Crystal record: FeTi2Ga2 (P4/mbm)

FeTi2Ga2 was built from FeTi2Ge2 (P4/mbm) by replacing Ge by Ga.

PBEsol: plane-wave DFT (VASP), gave the structure
SevenNet-0: machine-learned potential, relaxed for itself
GAM: plane-wave DFT (VASP), relaxed for itself

Computing times, on virtual CPUs of a shared Intel Xeon server
Method | k-points | One run
PBEsol (VASP) | 6×6×9 | not given
GAM (VASP) | 6×6×9 | not given
r2SCAN (VASP) | 6×6×9 | not given
SevenNet-0 | n/a | under 1 s on 1 CPU
PBEsol+DMFT (w2dynamics) | 10×6×6 | 12 min on 8 CPUs
One run is the wall time to compute the 10-atom cell from scratch, at fixed geometry with those k-points, plus any analysis of its bands, orbitals and charges, which differs between methods. DMFT's k-points and times are for primitive cells, which can have fewer atoms, and one run covers its bands and all the iterations of its loop.

A machine-learned potential finds that this structure, once disturbed, distorts and gains at least 9 meV per atom. The anisotropy is the energy with the spins across an axis, as a mean over such directions, less that with them along it. Here that axis is the crystal's main axis of symmetry. It is the spin-orbit part alone, with no dipolar or shape energy, for a perfectly ordered crystal at 0 K, from the magnetic force theorem on a finer k-mesh than the one listed (in the first method, 10×10×18). In tests on 17 metals, PBEsol gave the measured sign for 16, but came within a factor of two for only 10. GAM is a nonseparable gradient functional of the Minnesota family, made for molecules, including those with transition metals. The spins were started parallel, and another order may lie lower.

data_FeTi2Ga2
_symmetry_space_group_name_H-M 'P4/mbm'
_symmetry_Int_Tables_number 127
_cell_length_a 6.357
_cell_length_b 6.357
_cell_length_c 3.611
_cell_angle_alpha 90
_cell_angle_beta 90
_cell_angle_gamma 90
loop_
_atom_site_label
_atom_site_fract_x
_atom_site_fract_y
_atom_site_fract_z
Ti1 0.3304 0.1696 0
Fe1 0 0 0.5
Ga1 0.1366 0.3634 0.5

At 0 K, SevenNet-0 finds it unstable against strain.

Property | PBEsol | SevenNet-0 | GAM
Formation energy (eV/atom) | −0.357 | −0.337 | n/a
Spin moment per atom (μB) | 0.17 | n/a | 0.35
Volume per atom (Å³) | 14.59 | 15.32 | n/a
Magnetocrystalline anisotropy (positive for an easy axis), in meV/atom | 0.005 | n/a | n/a

It has no band gap in PBEsol, and the states at the Fermi level are mainly Ti d and Fe d. Dynamical mean-field theory (PBEsol+DMFT in w2dynamics; U = 6.6 eV and J = 0.82 eV on Fe d; U = 3.7 eV and J = 0.57 eV on Ti d) describes the paramagnet at 600 K. Such results depend on U and J. The paramagnet is a Fermi liquid. It has a mass enhancement of 2.0 and unscreened d moments of up to 0.9 μB.